Relaxed structures: Sc2ZrO

Films of Sc2ZrO with (11-20) faces were cut to different thicknesses. Each has the bulk's composition, and bare surfaces. Indices refer to the conventional cell of the ordered crystal (P63/mmc). The in-plane lattice was held at the bulk's, and all atoms relaxed.

The (11-20) surface of Sc2ZrO (P63/mmc), 4.7 Å film, relaxed in r2SCAN:
24
Lattice="15.8134 0 0 0 5.5209 0 0 0 16.1461" pbc="T T F"
Sc 1.227 1.146 6.493
Sc 6.679 1.146 6.493
Sc 9.134 4.375 6.493
Sc 14.586 4.375 6.493
Zr 11.86 1.077 6.592
Zr 3.953 4.444 6.592
O 0 2.76 6.686
O 7.907 2.76 6.686
O 0 0 8.073
O 7.907 0 8.073
Zr 3.953 1.772 8.073
Sc 9.275 1.754 8.073
Sc 14.445 1.754 8.073
Zr 11.86 3.749 8.073
Sc 1.368 3.767 8.073
Sc 6.539 3.767 8.073
O 0 2.76 9.46
O 7.907 2.76 9.46
Zr 11.86 1.077 9.554
Zr 3.953 4.444 9.554
Sc 1.227 1.146 9.654
Sc 6.679 1.146 9.654
Sc 9.134 4.375 9.654
Sc 14.586 4.375 9.654

The (11-20) surface of Sc2ZrO (P63/mmc), 4.7 Å film, relaxed in PBEsol:
24
Lattice="15.6835 0 0 0 5.4492 0 0 0 16.1461" pbc="T T F"
Sc 1.212 1.107 6.513
Sc 6.63 1.107 6.513
Sc 9.054 4.342 6.513
Sc 14.472 4.342 6.513
Zr 11.763 1.081 6.627
Zr 3.921 4.368 6.627
O 0 2.725 6.658
O 7.842 2.725 6.658
O 0 0 8.073
O 7.842 0 8.073
Zr 3.921 1.713 8.073
Sc 9.18 1.758 8.073
Sc 14.345 1.758 8.073
Sc 1.338 3.691 8.073
Sc 6.504 3.691 8.073
Zr 11.763 3.736 8.073
Zr 11.763 1.081 9.519
O 0 2.725 9.488
O 7.842 2.725 9.488
Zr 3.921 4.368 9.519
Sc 1.212 1.107 9.633
Sc 6.63 1.107 9.633
Sc 9.054 4.342 9.633
Sc 14.472 4.342 9.633

The (11-20) surface of Sc2ZrO (P63/mmc), 6.3 Å film, relaxed in r2SCAN:
32
Lattice="15.8134 0 0 0 5.5209 0 0 0 17.7191" pbc="T T F"
Sc 1.26 1.149 6.497
Sc 6.647 1.149 6.497
Sc 9.167 4.372 6.497
Sc 14.553 4.372 6.497
Zr 11.86 1.085 6.563
Zr 3.953 4.436 6.563
O 0 2.76 6.724
O 7.907 2.76 6.724
O 0 0 7.946
O 7.907 0 7.946
Zr 3.953 1.789 8.142
Sc 9.25 1.762 8.065
Sc 14.47 1.762 8.065
Zr 11.86 3.732 8.142
Sc 1.344 3.759 8.065
Sc 6.563 3.759 8.065
Zr 11.86 0.971 9.577
Zr 3.953 4.55 9.577
Sc 1.344 0.998 9.654
Sc 6.563 0.998 9.654
Sc 9.25 4.523 9.654
Sc 14.47 4.523 9.654
O 0 2.76 9.773
O 7.907 2.76 9.773
O 0 0 10.995
O 7.907 0 10.995
Sc 9.167 1.612 11.222
Sc 14.553 1.612 11.222
Zr 3.953 1.675 11.156
Zr 11.86 3.846 11.156
Sc 1.26 3.909 11.222
Sc 6.647 3.909 11.222

The (11-20) surface of Sc2ZrO (P63/mmc), 6.3 Å film, relaxed in PBEsol:
32
Lattice="15.6835 0 0 0 5.4492 0 0 0 17.7191" pbc="T T F"
Sc 1.232 1.116 6.505
Sc 6.61 1.116 6.505
Sc 9.073 4.333 6.505
Sc 14.452 4.333 6.505
Zr 11.763 1.081 6.661
O 0 2.725 6.675
O 7.842 2.725 6.675
Zr 3.921 4.368 6.661
O 0 0 7.977
O 7.842 0 7.977
Zr 3.921 1.723 8.131
Sc 9.141 1.771 8.101
Sc 14.384 1.771 8.101
Sc 1.3 3.678 8.101
Sc 6.542 3.678 8.101
Zr 11.763 3.726 8.131
Sc 1.3 0.954 9.618
Sc 6.542 0.954 9.618
Zr 11.763 1.001 9.588
Zr 3.921 4.448 9.588
Sc 9.141 4.496 9.618
Sc 14.384 4.496 9.618
O 0 2.725 9.742
O 7.842 2.725 9.742
O 0 0 11.044
O 7.842 0 11.044
Zr 3.921 1.644 11.058
Zr 11.763 3.805 11.058
Sc 9.073 1.609 11.214
Sc 14.452 1.609 11.214
Sc 1.232 3.841 11.214
Sc 6.61 3.841 11.214

The (11-20) surface of Sc2ZrO (P63/mmc), 7.9 Å film, relaxed in r2SCAN:
40
Lattice="15.8134 0 0 0 5.5209 0 0 0 19.2922" pbc="T T F"
Sc 1.263 1.149 6.477
Sc 6.644 1.149 6.477
Sc 9.169 4.372 6.477
Sc 14.551 4.372 6.477
Zr 11.86 1.072 6.579
Zr 3.953 4.449 6.579
O 0 2.76 6.708
O 7.907 2.76 6.708
O 0 0 7.936
O 7.907 0 7.936
Zr 3.953 1.841 8.129
Sc 9.238 1.774 8.069
Sc 14.483 1.774 8.069
Sc 1.331 3.747 8.069
Sc 6.576 3.747 8.069
Zr 11.86 3.68 8.129
Zr 11.86 0.938 9.646
Sc 1.271 0.954 9.646
Sc 6.636 0.954 9.646
O 0 2.76 9.646
O 7.907 2.76 9.646
Zr 3.953 4.583 9.646
Sc 9.177 4.567 9.646
Sc 14.543 4.567 9.646
Zr 3.953 1.841 11.163
Sc 9.238 1.774 11.223
Sc 14.483 1.774 11.223
Sc 1.331 3.747 11.223
Sc 6.576 3.747 11.223
Zr 11.86 3.68 11.163
O 0 0 11.356
O 7.907 0 11.356
O 0 2.76 12.584
O 7.907 2.76 12.584
Zr 11.86 1.072 12.713
Zr 3.953 4.449 12.713
Sc 1.263 1.149 12.815
Sc 6.644 1.149 12.815
Sc 9.169 4.372 12.815
Sc 14.551 4.372 12.815

The (11-20) surface of Sc2ZrO (P63/mmc), 7.9 Å film, relaxed in PBEsol:
40
Lattice="15.6835 0 0 0 5.4492 0 0 0 19.2922" pbc="T T F"
Sc 1.25 1.119 6.511
Sc 6.592 1.119 6.511
Sc 9.092 4.331 6.511
Sc 14.433 4.331 6.511
Zr 11.763 0.995 6.736
O 0 2.725 6.671
O 7.842 2.725 6.671
Zr 3.921 4.454 6.736
O 0 0 7.958
O 7.842 0 7.958
Sc 9.128 1.768 8.09
Sc 14.397 1.768 8.09
Sc 1.286 3.682 8.09
Sc 6.555 3.682 8.09
Zr 3.921 1.839 8.153
Zr 11.763 3.61 8.153
Sc 1.252 0.931 9.646
Sc 6.589 0.931 9.646
Zr 11.763 0.927 9.646
O 0 2.725 9.646
O 7.842 2.725 9.646
Zr 3.921 4.522 9.646
Sc 9.094 4.518 9.646
Sc 14.431 4.518 9.646
Zr 3.921 1.839 11.139
Zr 11.763 3.61 11.139
Sc 9.128 1.768 11.202
Sc 14.397 1.768 11.202
Sc 1.286 3.682 11.202
Sc 6.555 3.682 11.202
O 0 0 11.334
O 7.842 0 11.334
Zr 11.763 0.995 12.557
O 0 2.725 12.621
O 7.842 2.725 12.621
Zr 3.921 4.454 12.557
Sc 1.25 1.119 12.781
Sc 6.592 1.119 12.781
Sc 9.092 4.331 12.781
Sc 14.433 4.331 12.781
